Relaxed structures from a DFT study of C on Ti's site in TiO2 (P42/mnm)

They can include metastable forms and reference structures, such as a clean host or a free molecule. Learned potentials proposed many of the starting structures, and made any amorphous part.

A periodic cell (CO52Ti25), relaxed in HSE06:
78
Lattice="9.1927 0 -2.9531 0 4.5963 -8.8593 4.5963 9.1927 0" pbc="T T T"
Ti 6.921 6.898 -10.365
Ti 11.525 11.533 -10.366
O 10.074 8.226 -10.338
O 8.312 10.045 -10.339
O 10.091 12.913 -10.334
O 8.192 5.576 -10.162
Ti 9.092 4.707 -8.957
C 1.118 4.508 -8.867
Ti 4.67 4.625 -8.862
O 1.374 5.763 -8.867
O 3.129 7.73 -8.859
Ti 9.302 9.073 -8.86
Ti 4.586 9.236 -8.855
O 6.014 10.561 -8.861
O 7.877 12.306 -8.863
O 12.426 12.355 -8.883
O 5.941 6.037 -8.829
O 10.611 5.975 -8.847
O 7.752 7.831 -8.83
O 10.582 10.569 -8.837
O 1.013 3.887 -7.743
O 5.501 3.717 -7.385
O 3.685 5.467 -7.382
O 8.289 5.494 -7.427
Ti 6.858 6.958 -7.394
O 5.467 8.3 -7.36
O 10.101 8.271 -7.374
O 8.296 10.047 -7.382
O 3.682 10.058 -7.385
O 12.892 10.081 -7.35
Ti 7.057 11.374 -7.419
Ti 11.425 11.489 -7.411
Ti 11.444 6.789 -7.283
Ti 2.408 6.918 -7.276
O 5.949 10.645 -5.954
O 3.17 3.185 -5.93
O 7.737 3.239 -5.937
Ti 4.603 4.608 -5.875
Ti 9.083 4.578 -5.941
O 5.99 6.002 -5.895
O 10.57 5.977 -5.915
O 3.198 7.784 -5.905
O 7.782 7.772 -5.899
Ti 4.601 9.209 -5.877
O 10.535 10.622 -5.943
Ti 9.218 9.207 -5.837
O 12.789 10.168 -4.613
Ti 2.164 2.367 -4.488
O 5.501 8.311 -4.454
Ti 6.915 2.274 -4.411
O 0.882 3.691 -4.419
O 5.464 3.724 -4.423
O 10.062 3.651 -4.444
O 3.694 5.481 -4.427
O 8.295 5.464 -4.423
Ti 11.544 6.937 -4.365
Ti 6.842 6.975 -4.445
O 10.081 8.3 -4.427
O 8.291 10.061 -4.436
O 1.415 1.39 -2.964
O 5.972 1.417 -2.954
O 3.182 3.181 -2.963
O 7.761 3.184 -2.957
Ti 9.253 4.6 -3.031
Ti 4.666 4.622 -2.933
O 5.962 6.046 -2.913
O 10.567 5.952 -2.947
O 12.3 7.713 -2.943
O 3.242 7.752 -2.925
O 7.773 7.78 -2.933
Ti 9.159 9.223 -2.947
Ti 4.499 9.295 -2.874
Ti 2.36 2.352 -1.582
O 3.688 0.88 -1.471
O 5.454 3.71 -1.473
O 3.679 5.466 -1.457
Ti 7.054 6.758 -1.466
O 5.61 8.482 -1.131

A periodic cell (CO52Ti25, charge +1, net moment 1 μB), relaxed in HSE06:
78
Lattice="9.1927 0 -2.9531 0 4.5963 -8.8593 4.5963 9.1927 0" pbc="T T T"
Ti 6.791 7.015 -10.36
Ti 11.528 11.554 -10.371
O 10.081 8.237 -10.334
O 8.307 10.047 -10.335
O 10.084 12.909 -10.343
O 8.191 5.556 -10.202
C 1.12 4.499 -8.857
Ti 4.653 4.611 -8.867
O 1.366 5.758 -8.854
O 5.975 6.011 -8.855
O 10.574 5.978 -8.873
O 3.123 7.733 -8.859
O 7.769 7.8 -8.853
Ti 9.306 9.098 -8.861
O 6.012 10.562 -8.868
O 7.885 12.301 -8.87
O 12.43 12.411 -8.915
Ti 9.188 4.633 -8.781
Ti 4.562 9.284 -8.838
O 10.589 10.575 -8.836
O 1.034 3.871 -7.74
O 5.504 3.717 -7.392
O 3.695 5.471 -7.388
O 8.313 5.475 -7.407
Ti 6.852 6.959 -7.406
O 5.474 8.293 -7.375
O 10.099 8.276 -7.376
O 8.292 10.042 -7.391
O 3.685 10.064 -7.379
O 12.897 10.092 -7.359
Ti 7.05 11.383 -7.423
Ti 11.426 11.467 -7.39
Ti 11.443 6.822 -7.272
Ti 2.418 6.905 -7.289
O 5.96 10.637 -5.953
O 10.537 10.624 -5.951
O 3.18 3.173 -5.93
O 7.742 3.234 -5.93
Ti 4.63 4.586 -5.892
Ti 9.083 4.581 -5.861
O 5.996 5.996 -5.902
O 10.57 5.979 -5.921
O 3.198 7.778 -5.907
O 7.784 7.771 -5.909
Ti 4.602 9.193 -5.868
Ti 9.206 9.189 -5.847
O 12.785 10.163 -4.62
Ti 2.216 2.309 -4.49
Ti 6.838 6.972 -4.45
O 5.501 8.307 -4.46
Ti 6.924 2.27 -4.4
O 0.887 3.684 -4.432
O 5.461 3.732 -4.416
O 10.06 3.651 -4.433
O 3.684 5.481 -4.439
O 8.293 5.46 -4.408
Ti 11.527 6.942 -4.356
O 10.073 8.307 -4.431
O 8.282 10.069 -4.441
O 1.411 1.392 -2.965
O 3.176 3.186 -2.963
Ti 9.273 4.589 -2.983
Ti 4.616 4.669 -2.972
O 5.967 1.42 -2.945
O 7.764 3.173 -2.939
O 5.956 6.049 -2.917
O 10.561 5.954 -2.947
O 12.295 7.72 -2.948
O 3.231 7.753 -2.934
O 7.772 7.78 -2.939
Ti 9.159 9.216 -2.94
Ti 4.512 9.299 -2.865
Ti 2.366 2.355 -1.576
O 3.687 0.886 -1.473
O 5.438 3.724 -1.475
O 3.67 5.473 -1.46
Ti 7.044 6.77 -1.474
O 5.614 8.482 -1.13

A periodic cell (CO52Ti25, charge -2), relaxed in HSE06:
78
Lattice="9.1927 0 -2.9531 0 4.5963 -8.8593 4.5963 9.1927 0" pbc="T T T"
Ti 6.939 6.828 -10.316
O 10.099 8.31 -10.333
O 8.332 10.085 -10.345
O 10.123 12.894 -10.332
Ti 11.373 11.361 -10.179
O 8.207 5.577 -10.082
Ti 9.246 4.644 -8.913
O 10.623 6.032 -8.853
O 1.508 6.087 -8.88
O 3.232 7.84 -8.866
Ti 9.098 9.131 -8.859
O 6.005 10.651 -8.854
O 7.791 12.408 -8.861
O 12.348 12.369 -8.862
Ti 4.598 4.647 -8.834
O 5.945 6.058 -8.819
O 7.761 7.839 -8.83
Ti 4.577 9.179 -8.844
O 10.573 10.584 -8.817
Ti 2.24 6.873 -7.456
O 5.499 3.73 -7.398
O 3.705 5.491 -7.374
O 5.503 8.345 -7.39
O 10.102 8.308 -7.387
O 3.709 10.149 -7.395
O 8.317 10.075 -7.377
O 12.904 10.126 -7.428
Ti 6.859 11.565 -7.385
O 8.297 5.514 -7.335
Ti 6.897 6.879 -7.327
Ti 11.567 11.536 -7.333
O 0.983 3.622 -7.129
Ti 9.174 4.551 -5.956
O 10.589 5.984 -5.957
O 3.268 3.177 -5.874
O 7.765 3.256 -5.915
Ti 4.605 4.567 -5.884
O 6.017 6.014 -5.904
O 3.23 7.835 -5.926
O 7.804 7.798 -5.903
Ti 9.229 9.243 -5.943
Ti 4.692 9.263 -5.876
O 6.07 10.567 -5.87
O 10.555 10.646 -5.933
O 12.81 10.179 -4.674
Ti 11.377 6.766 -4.606
Ti 2.43 6.999 -4.54
O 5.51 8.297 -4.471
Ti 6.931 2.226 -4.387
Ti 2.377 2.325 -4.397
O 0.908 3.691 -4.379
O 5.502 3.729 -4.427
O 10.107 3.718 -4.429
O 3.725 5.521 -4.45
O 8.332 5.502 -4.419
Ti 6.904 6.917 -4.42
O 10.146 8.302 -4.433
O 8.343 10.083 -4.41
O 1.444 1.42 -2.964
O 3.235 3.218 -2.969
Ti 9.164 4.61 -2.968
O 6.056 5.969 -2.989
O 10.646 6.047 -2.959
O 3.177 7.778 -2.963
O 7.863 7.769 -2.985
O 12.509 7.919 -2.951
Ti 9.195 9.129 -2.953
O 6.045 1.391 -2.94
O 7.806 3.188 -2.947
Ti 4.654 4.598 -2.939
C 13.329 8.738 -2.949
Ti 4.634 9.229 -2.887
O 5.581 8.214 -1.723
O 3.735 0.89 -1.5
O 5.488 3.752 -1.471
O 3.71 5.548 -1.482
Ti 6.842 6.949 -1.453
Ti 2.275 2.283 -1.449

A periodic cell (CO52Ti25, charge +4), relaxed in DD-RSH-CAM:
78
Lattice="9.1927 0 -2.9531 0 4.5963 -8.8593 4.5963 9.1927 0" pbc="T T T"
O 8.501 5.689 -10.736
Ti 6.814 7.003 -10.376
O 10.117 8.27 -10.365
O 10.066 12.873 -10.357
O 8.414 10.046 -10.342
Ti 11.463 11.419 -10.241
Ti 4.57 4.6 -8.923
O 1.181 5.989 -8.908
O 6.051 5.974 -8.915
O 10.617 5.969 -8.875
O 3.149 7.729 -8.898
O 7.813 7.762 -8.89
Ti 4.544 9.179 -8.898
O 6.083 10.475 -8.919
O 7.743 12.354 -8.911
O 12.323 12.43 -8.857
Ti 9.215 4.535 -8.81
Ti 9.254 9.017 -8.829
O 10.635 10.565 -8.826
O 4.692 12.658 -8.725
Ti 6.981 11.349 -7.467
O 5.261 12.586 -7.468
O 5.446 3.694 -7.385
O 3.686 5.487 -7.437
O 8.322 5.473 -7.435
Ti 6.878 6.838 -7.409
O 5.48 8.255 -7.422
O 10.118 8.259 -7.373
O 3.717 10.022 -7.382
O 8.36 10.042 -7.401
O 12.899 10.119 -7.42
Ti 11.399 11.563 -7.361
Ti 2.372 6.933 -7.343
O 3.128 3.187 -5.977
Ti 4.571 4.655 -5.96
Ti 4.691 9.166 -6.006
O 7.787 3.205 -5.905
Ti 9.105 4.594 -5.89
O 5.99 6.002 -5.932
O 10.649 6.018 -5.905
O 3.19 7.755 -5.927
O 7.774 7.781 -5.909
Ti 9.225 9.2 -5.878
O 6.042 10.521 -5.939
O 10.656 10.579 -5.874
Ti 2.342 2.271 -4.532
O 0.865 3.69 -4.529
O 5.442 3.726 -4.464
O 10.091 3.717 -4.475
O 8.332 5.509 -4.457
Ti 2.29 6.842 -4.452
Ti 11.486 6.895 -4.493
O 8.321 10.08 -4.461
Ti 6.773 2.444 -4.395
O 3.707 5.509 -4.441
Ti 6.929 6.971 -4.44
O 5.446 8.332 -4.391
O 10.107 8.29 -4.408
O 8.506 1.015 -4.127
Ti 4.506 9.334 -3.148
C 9.118 1.139 -2.998
O 1.393 1.377 -2.966
O 5.983 1.443 -2.969
O 3.161 3.18 -3.012
O 7.727 3.302 -2.987
Ti 9.322 4.585 -3.011
Ti 4.621 4.716 -2.971
O 10.637 6.031 -2.957
Ti 9.24 9.183 -2.953
O 6.001 6.013 -2.927
O 7.755 7.78 -2.94
O 3.25 7.854 -2.867
O 12.543 7.687 -2.824
Ti 2.359 2.331 -1.629
O 3.694 0.89 -1.488
O 5.457 3.689 -1.513
O 3.706 5.474 -1.488
Ti 7.13 6.644 -1.486

A periodic cell (CO52Ti25, charge +3, net moment 1 μB), relaxed in DD-RSH-CAM:
78
Lattice="9.1927 0 -2.9531 0 4.5963 -8.8593 4.5963 9.1927 0" pbc="T T T"
O 8.5 5.621 -10.723
Ti 6.823 7.01 -10.385
Ti 11.508 11.521 -10.371
O 10.044 12.886 -10.36
O 10.109 8.267 -10.348
O 8.355 10 -10.343
Ti 4.583 4.57 -8.915
O 6.03 5.961 -8.91
O 10.598 5.975 -8.876
O 1.152 6.104 -8.903
O 3.144 7.728 -8.891
O 7.787 7.738 -8.892
Ti 4.567 9.212 -8.898
O 6.06 10.481 -8.893
O 7.838 12.283 -8.887
O 12.358 12.42 -8.909
Ti 9.216 4.599 -8.803
Ti 9.361 9.102 -8.838
O 10.596 10.559 -8.827
O 5.314 12.954 -8.709
Ti 6.889 6.874 -7.464
O 5.551 12.734 -7.461
O 5.475 3.706 -7.385
O 3.666 5.46 -7.425
O 8.295 5.467 -7.444
O 10.112 8.249 -7.369
O 5.468 8.257 -7.418
O 8.357 9.996 -7.39
O 3.718 10.052 -7.403
O 12.892 10.113 -7.426
Ti 7.06 11.306 -7.413
Ti 11.41 11.556 -7.405
Ti 11.458 6.823 -7.331
Ti 2.375 6.945 -7.331
Ti 4.61 4.704 -5.959
O 10.585 5.972 -5.957
Ti 4.652 9.163 -6.012
O 3.173 3.131 -5.939
O 7.775 3.173 -5.912
Ti 9.133 4.621 -5.882
O 5.968 6.004 -5.922
O 3.192 7.768 -5.931
O 7.758 7.767 -5.907
Ti 9.222 9.159 -5.859
O 6.028 10.529 -5.943
O 10.64 10.562 -5.895
Ti 2.318 2.293 -4.52
O 0.861 3.688 -4.54
O 5.445 3.723 -4.456
O 10.07 3.707 -4.497
O 8.292 5.485 -4.458
O 8.295 10.063 -4.452
Ti 6.752 2.444 -4.437
O 3.7 5.494 -4.443
Ti 6.914 6.971 -4.43
Ti 11.499 6.952 -4.387
O 5.431 8.33 -4.391
O 10.041 8.27 -4.414
O 8.52 0.919 -4.117
Ti 4.492 9.323 -3.138
C 9.119 1.082 -2.993
O 5.958 1.419 -2.975
O 3.146 3.171 -3.004
O 7.712 3.24 -2.993
Ti 9.301 4.579 -3.009
Ti 4.604 4.716 -2.96
O 10.551 5.933 -2.961
O 12.246 7.672 -2.953
O 1.371 1.357 -2.942
O 5.97 6.017 -2.917
O 3.212 7.83 -2.901
O 7.718 7.768 -2.923
Ti 9.209 9.239 -2.948
Ti 2.337 2.333 -1.605
O 3.658 0.873 -1.471
O 5.454 3.685 -1.515
O 3.687 5.462 -1.488
Ti 7.116 6.648 -1.46

A periodic cell (CO52Ti25, charge +2), relaxed in DD-RSH-CAM:
78
Lattice="9.1927 0 -2.9531 0 4.5963 -8.8593 4.5963 9.1927 0" pbc="T T T"
O 8.386 5.396 -10.673
Ti 6.775 7.009 -10.38
Ti 11.469 11.458 -10.377
O 10.044 12.876 -10.355
O 10.118 8.292 -10.336
O 8.343 9.996 -10.347
Ti 4.599 4.569 -8.92
O 6.029 5.99 -8.915
O 10.604 6.013 -8.878
O 1.552 6.219 -8.884
O 7.811 7.73 -8.908
O 3.283 7.861 -8.894
Ti 4.56 9.247 -8.898
O 6.04 10.607 -8.911
O 7.818 12.35 -8.907
O 12.352 12.397 -8.882
Ti 9.198 4.556 -8.793
Ti 9.32 9.111 -8.83
O 10.583 10.558 -8.815
O 5.177 13.213 -8.755
O 5.517 12.876 -7.454
O 5.486 3.711 -7.389
O 3.727 5.495 -7.414
O 8.294 5.465 -7.441
Ti 2.341 6.893 -7.434
Ti 6.908 6.901 -7.432
O 5.516 8.315 -7.418
O 10.098 8.277 -7.368
O 8.319 10.041 -7.404
O 3.725 10.078 -7.389
O 12.902 10.115 -7.403
Ti 6.997 11.381 -7.408
Ti 11.435 11.555 -7.393
Ti 4.573 4.667 -5.972
O 10.579 5.983 -5.973
Ti 4.621 9.134 -6.007
O 3.188 3.188 -5.937
O 7.793 3.151 -5.897
Ti 9.182 4.655 -5.885
O 5.989 6.022 -5.92
O 3.233 7.814 -5.888
O 7.775 7.775 -5.923
Ti 9.184 9.177 -5.877
O 6.025 10.599 -5.949
O 10.624 10.577 -5.883
Ti 2.319 2.288 -4.468
O 0.865 3.692 -4.521
O 5.481 3.745 -4.456
O 10.088 3.719 -4.501
O 3.711 5.516 -4.46
O 8.286 5.475 -4.458
Ti 2.294 6.882 -4.458
Ti 6.744 2.453 -4.44
Ti 6.896 6.883 -4.425
Ti 11.453 6.928 -4.422
O 5.463 8.346 -4.392
O 10.034 8.279 -4.439
O 8.286 10.077 -4.45
O 13.099 9.881 -4.07
Ti 4.519 9.288 -3.15
O 5.967 1.424 -2.982
O 3.197 3.225 -3.037
O 7.771 3.178 -2.987
Ti 9.288 4.491 -2.997
Ti 4.504 4.656 -2.977
O 10.534 5.904 -2.966
O 12.171 7.641 -2.956
Ti 9.186 9.202 -2.957
C 8.835 0.355 -2.902
O 1.384 1.384 -2.937
O 5.995 6.042 -2.937
O 3.214 7.832 -2.915
O 7.754 7.787 -2.932
O 3.724 0.902 -1.496
Ti 2.333 2.294 -1.478
O 5.5 3.737 -1.525
O 3.696 5.496 -1.512
Ti 7.124 6.663 -1.487

A periodic cell (CO52Ti25), relaxed in DD-RSH-CAM:
78
Lattice="9.1927 0 -2.9531 0 4.5963 -8.8593 4.5963 9.1927 0" pbc="T T T"
Ti 6.918 6.896 -10.359
Ti 11.514 11.516 -10.37
O 10.074 8.23 -10.328
O 8.318 10.041 -10.341
O 10.084 12.915 -10.327
O 8.185 5.591 -10.135
C 1.121 4.511 -8.868
Ti 4.662 4.635 -8.863
Ti 9.086 4.719 -8.94
O 1.393 5.756 -8.866
O 3.124 7.724 -8.859
Ti 9.293 9.081 -8.858
Ti 4.594 9.239 -8.858
O 6.029 10.561 -8.86
O 7.872 12.301 -8.862
O 12.409 12.364 -8.892
O 5.943 6.037 -8.823
O 10.614 5.984 -8.847
O 7.753 7.829 -8.822
O 10.58 10.567 -8.833
O 1.014 3.898 -7.749
O 5.494 3.721 -7.391
O 3.692 5.475 -7.374
O 8.291 5.495 -7.413
Ti 6.858 6.956 -7.387
O 5.471 8.304 -7.365
O 10.095 8.273 -7.375
O 8.303 10.048 -7.377
O 3.691 10.054 -7.386
O 12.893 10.083 -7.364
Ti 7.06 11.374 -7.418
Ti 11.427 11.498 -7.412
Ti 11.453 6.799 -7.288
Ti 2.405 6.918 -7.279
O 5.963 10.642 -5.953
O 3.17 3.179 -5.932
O 7.736 3.239 -5.945
Ti 4.604 4.609 -5.877
Ti 9.1 4.573 -5.934
O 5.989 6.005 -5.891
O 10.576 5.979 -5.924
O 3.198 7.781 -5.907
O 7.775 7.775 -5.897
Ti 4.605 9.207 -5.887
O 10.538 10.623 -5.948
Ti 9.22 9.206 -5.838
O 12.78 10.183 -4.644
Ti 2.169 2.37 -4.486
O 5.499 8.311 -4.459
Ti 6.91 2.278 -4.419
O 10.065 3.645 -4.443
O 0.879 3.688 -4.422
O 5.459 3.732 -4.424
O 3.698 5.481 -4.424
O 8.301 5.456 -4.427
Ti 11.529 6.918 -4.36
Ti 6.839 6.976 -4.442
O 10.077 8.302 -4.426
O 8.299 10.058 -4.435
O 1.411 1.4 -2.966
O 5.978 1.417 -2.955
O 3.178 3.179 -2.963
O 7.757 3.176 -2.957
Ti 9.248 4.586 -3.028
Ti 4.662 4.624 -2.932
O 10.553 5.936 -2.948
O 5.976 6.04 -2.91
O 12.273 7.682 -2.943
O 3.228 7.753 -2.917
O 7.774 7.772 -2.932
Ti 9.169 9.222 -2.948
Ti 4.491 9.303 -2.89
Ti 2.366 2.345 -1.581
O 3.695 0.884 -1.479
O 5.455 3.718 -1.471
O 3.688 5.462 -1.458
Ti 7.063 6.758 -1.466
O 5.61 8.492 -1.125

A periodic cell (CO52Ti25, charge -2), relaxed in DD-RSH-CAM:
78
Lattice="9.1927 0 -2.9531 0 4.5963 -8.8593 4.5963 9.1927 0" pbc="T T T"
Ti 6.941 6.824 -10.317
O 10.098 8.314 -10.332
O 8.334 10.079 -10.344
O 10.118 12.891 -10.331
Ti 11.375 11.361 -10.179
O 8.203 5.577 -10.071
Ti 9.246 4.648 -8.912
O 10.628 6.038 -8.86
O 1.53 6.107 -8.88
O 3.24 7.85 -8.865
Ti 9.098 9.134 -8.857
O 6.004 10.655 -8.855
O 7.791 12.409 -8.86
O 12.341 12.361 -8.86
Ti 4.596 4.642 -8.836
O 5.949 6.061 -8.819
O 7.758 7.835 -8.83
Ti 4.584 9.186 -8.848
O 10.575 10.583 -8.818
Ti 2.257 6.883 -7.457
O 5.497 3.732 -7.396
O 3.713 5.489 -7.373
O 10.098 8.31 -7.388
O 5.502 8.351 -7.388
O 3.709 10.146 -7.391
O 8.319 10.07 -7.378
O 12.909 10.123 -7.427
Ti 6.856 11.569 -7.383
O 8.298 5.51 -7.334
Ti 6.899 6.88 -7.33
Ti 11.562 11.529 -7.338
O 0.984 3.618 -7.116
Ti 9.167 4.554 -5.951
O 10.589 5.984 -5.955
O 3.264 3.174 -5.873
O 7.762 3.25 -5.918
Ti 4.605 4.567 -5.886
O 6.018 6.016 -5.904
O 3.227 7.831 -5.919
O 7.803 7.797 -5.903
Ti 9.226 9.243 -5.94
Ti 4.686 9.256 -5.877
O 6.072 10.57 -5.868
O 10.557 10.647 -5.933
O 12.806 10.179 -4.687
Ti 11.377 6.766 -4.606
O 3.727 5.519 -4.451
Ti 2.418 6.99 -4.533
O 5.509 8.301 -4.471
Ti 6.935 2.223 -4.39
Ti 2.364 2.325 -4.397
O 0.904 3.696 -4.378
O 5.499 3.732 -4.427
O 10.105 3.724 -4.43
O 8.333 5.496 -4.417
Ti 6.904 6.916 -4.426
O 10.139 8.299 -4.436
O 8.345 10.079 -4.41
O 1.449 1.427 -2.957
O 3.234 3.218 -2.97
Ti 9.162 4.598 -2.963
O 6.059 5.973 -2.99
O 10.651 6.052 -2.959
O 3.171 7.77 -2.965
O 7.861 7.765 -2.985
O 12.502 7.913 -2.952
Ti 9.195 9.132 -2.954
O 6.048 1.389 -2.942
O 7.807 3.186 -2.948
Ti 4.654 4.599 -2.943
C 13.317 8.727 -2.949
Ti 4.637 9.23 -2.888
O 5.583 8.211 -1.735
O 3.743 0.888 -1.5
O 5.486 3.758 -1.473
O 3.708 5.546 -1.486
Ti 6.842 6.955 -1.455
Ti 2.286 2.293 -1.448

A periodic cell (CO52Ti25, charge +1, net moment 1 μB), relaxed in DD-RSH-CAM:
78
Lattice="9.1927 0 -2.9531 0 4.5963 -8.8593 4.5963 9.1927 0" pbc="T T T"
Ti 6.789 7.014 -10.358
Ti 11.518 11.54 -10.366
O 10.077 8.242 -10.331
O 8.314 10.041 -10.334
O 10.078 12.913 -10.339
O 8.198 5.566 -10.194
C 1.132 4.499 -8.859
Ti 4.654 4.616 -8.864
O 1.39 5.75 -8.857
O 10.576 5.98 -8.869
O 3.115 7.727 -8.859
O 7.762 7.802 -8.85
Ti 9.298 9.105 -8.855
O 6.02 10.563 -8.868
O 7.884 12.298 -8.87
O 12.419 12.407 -8.913
Ti 9.181 4.632 -8.769
O 5.969 6.021 -8.85
Ti 4.57 9.282 -8.842
O 10.592 10.574 -8.83
O 1.043 3.874 -7.749
O 5.5 3.721 -7.39
O 3.699 5.473 -7.382
O 8.314 5.473 -7.401
Ti 6.85 6.959 -7.399
O 5.472 8.298 -7.379
O 10.093 8.276 -7.372
O 8.297 10.042 -7.389
O 3.692 10.061 -7.38
O 12.901 10.088 -7.366
Ti 7.05 11.383 -7.421
Ti 11.43 11.477 -7.385
Ti 11.449 6.832 -7.278
Ti 2.41 6.902 -7.289
O 5.969 10.633 -5.951
O 3.177 3.172 -5.932
O 7.739 3.236 -5.932
Ti 4.628 4.589 -5.892
Ti 9.098 4.578 -5.857
O 5.997 6.001 -5.902
O 10.574 5.979 -5.926
O 3.194 7.772 -5.907
O 7.779 7.773 -5.907
Ti 4.606 9.189 -5.876
Ti 9.207 9.192 -5.853
O 10.536 10.628 -5.95
O 12.78 10.177 -4.637
Ti 2.229 2.303 -4.487
O 5.498 8.307 -4.459
Ti 6.918 2.274 -4.408
O 10.058 3.648 -4.433
O 0.884 3.684 -4.441
O 5.455 3.74 -4.416
O 3.688 5.485 -4.435
O 8.3 5.455 -4.416
Ti 11.513 6.928 -4.361
Ti 6.837 6.971 -4.448
O 10.068 8.31 -4.431
O 8.285 10.068 -4.439
O 1.411 1.396 -2.968
O 3.174 3.183 -2.964
Ti 9.263 4.583 -2.982
Ti 4.612 4.671 -2.973
O 5.971 1.422 -2.944
O 7.755 3.175 -2.94
O 10.556 5.947 -2.945
O 5.964 6.048 -2.917
O 12.273 7.696 -2.947
O 3.22 7.756 -2.929
O 7.771 7.776 -2.939
Ti 9.171 9.214 -2.942
Ti 4.504 9.307 -2.877
Ti 2.368 2.347 -1.577
O 3.695 0.885 -1.476
O 5.44 3.726 -1.476
O 3.677 5.473 -1.46
Ti 7.05 6.77 -1.475
O 5.618 8.489 -1.126

A periodic cell (CO52Ti25, charge +3, net moment 1 μB), relaxed in HSE06:
78
Lattice="9.1927 0 -2.9531 0 4.5963 -8.8593 4.5963 9.1927 0" pbc="T T T"
O 8.496 5.605 -10.719
Ti 6.833 7.001 -10.384
O 10.102 8.265 -10.351
Ti 11.508 11.524 -10.371
O 10.041 12.878 -10.36
O 8.346 10.013 -10.34
Ti 4.578 4.568 -8.912
O 6.034 5.954 -8.911
O 10.599 5.968 -8.88
O 1.156 6.098 -8.907
O 3.147 7.733 -8.889
O 7.79 7.743 -8.89
Ti 4.562 9.212 -8.898
O 6.052 10.478 -8.886
O 7.842 12.291 -8.879
O 12.362 12.419 -8.909
Ti 9.209 4.598 -8.804
Ti 9.365 9.096 -8.837
O 10.595 10.556 -8.827
O 5.317 12.958 -8.764
Ti 6.888 6.874 -7.466
O 5.55 12.746 -7.515
O 5.478 3.7 -7.38
O 3.667 5.462 -7.426
O 8.293 5.473 -7.445
O 10.113 8.243 -7.367
O 5.468 8.251 -7.413
O 8.358 9.999 -7.39
O 3.714 10.055 -7.399
O 12.888 10.118 -7.425
Ti 7.067 11.303 -7.406
Ti 11.407 11.553 -7.401
Ti 11.456 6.813 -7.327
Ti 2.381 6.941 -7.326
Ti 4.616 4.707 -5.953
O 10.582 5.968 -5.957
Ti 4.653 9.159 -6.01
O 3.17 3.145 -5.941
O 7.782 3.173 -5.913
Ti 9.121 4.623 -5.876
O 5.966 6.002 -5.918
O 3.191 7.773 -5.931
O 7.759 7.772 -5.907
Ti 9.226 9.159 -5.856
O 6.017 10.538 -5.943
O 10.648 10.549 -5.893
Ti 2.316 2.294 -4.519
O 0.86 3.687 -4.543
O 5.454 3.709 -4.455
O 10.069 3.71 -4.497
O 8.286 5.493 -4.458
O 8.294 10.07 -4.455
Ti 6.772 2.43 -4.434
O 3.698 5.492 -4.442
Ti 6.919 6.984 -4.426
Ti 11.507 6.955 -4.383
O 5.433 8.329 -4.387
O 10.034 8.259 -4.412
O 8.51 0.926 -4.13
Ti 4.484 9.328 -3.131
C 9.125 1.064 -2.994
O 5.959 1.407 -2.974
O 3.149 3.177 -3.001
O 7.721 3.243 -2.989
Ti 9.3 4.577 -3.006
Ti 4.611 4.711 -2.965
O 10.555 5.931 -2.959
O 12.251 7.692 -2.953
O 1.375 1.358 -2.943
O 5.96 6.02 -2.915
O 3.212 7.827 -2.901
O 7.708 7.787 -2.918
Ti 9.21 9.241 -2.945
Ti 2.338 2.335 -1.602
O 3.661 0.877 -1.464
O 5.456 3.678 -1.515
O 3.684 5.462 -1.486
Ti 7.101 6.658 -1.453

A periodic cell (CO52Ti25, charge +3, atomic moments summing to 0.9 μB), relaxed in r2SCAN:
78
Lattice="9.1927 0 -2.9531 0 4.5963 -8.8593 4.5963 9.1927 0" pbc="T T T"
O 8.5 5.583 -10.706
Ti 6.84 6.972 -10.378
O 10.107 8.258 -10.362
Ti 11.504 11.516 -10.374
O 10.043 12.865 -10.36
O 8.342 10.026 -10.341
Ti 4.583 4.574 -8.908
O 6.04 5.939 -8.916
O 10.594 5.963 -8.883
O 1.171 6.079 -8.904
O 3.161 7.746 -8.885
O 7.803 7.754 -8.894
Ti 4.563 9.204 -8.897
O 6.044 10.478 -8.884
O 7.837 12.314 -8.878
O 12.373 12.436 -8.904
Ti 9.191 4.607 -8.829
Ti 9.338 9.094 -8.847
O 10.591 10.553 -8.833
O 5.302 12.953 -8.804
O 5.54 12.748 -7.526
O 5.482 3.696 -7.378
O 3.664 5.479 -7.43
O 8.29 5.484 -7.441
Ti 6.887 6.878 -7.441
O 5.472 8.245 -7.42
O 10.115 8.236 -7.365
O 8.358 10.01 -7.394
O 3.705 10.065 -7.396
O 12.885 10.131 -7.439
Ti 7.057 11.317 -7.402
Ti 11.421 11.545 -7.405
Ti 11.468 6.832 -7.333
Ti 2.371 6.934 -7.329
Ti 4.641 9.157 -5.993
O 3.172 3.171 -5.942
O 7.8 3.172 -5.912
Ti 9.145 4.621 -5.894
Ti 4.594 4.678 -5.947
O 5.963 6.002 -5.913
O 10.58 5.964 -5.945
O 3.196 7.785 -5.917
O 7.764 7.785 -5.916
Ti 9.223 9.152 -5.861
O 6.009 10.543 -5.948
O 10.657 10.53 -5.893
Ti 2.298 2.296 -4.5
O 0.869 3.686 -4.533
O 5.464 3.702 -4.457
O 10.084 3.7 -4.493
O 8.276 5.503 -4.451
O 8.29 10.088 -4.457
Ti 6.796 2.401 -4.436
O 3.692 5.499 -4.444
Ti 11.507 6.943 -4.378
Ti 6.903 6.963 -4.426
O 10.031 8.242 -4.407
O 5.441 8.328 -4.384
O 8.505 0.925 -4.138
Ti 4.477 9.329 -3.111
C 9.135 1.038 -2.992
O 5.969 1.391 -2.977
O 3.164 3.195 -3.004
O 7.745 3.241 -2.987
Ti 9.273 4.571 -3.008
Ti 4.597 4.681 -2.965
O 10.56 5.934 -2.956
O 12.271 7.715 -2.951
O 1.374 1.355 -2.944
O 5.953 6.024 -2.916
O 3.223 7.84 -2.906
O 7.709 7.813 -2.911
Ti 9.192 9.224 -2.949
Ti 2.34 2.339 -1.583
O 3.662 0.898 -1.464
O 5.467 3.669 -1.518
O 3.674 5.468 -1.488
Ti 7.075 6.688 -1.455
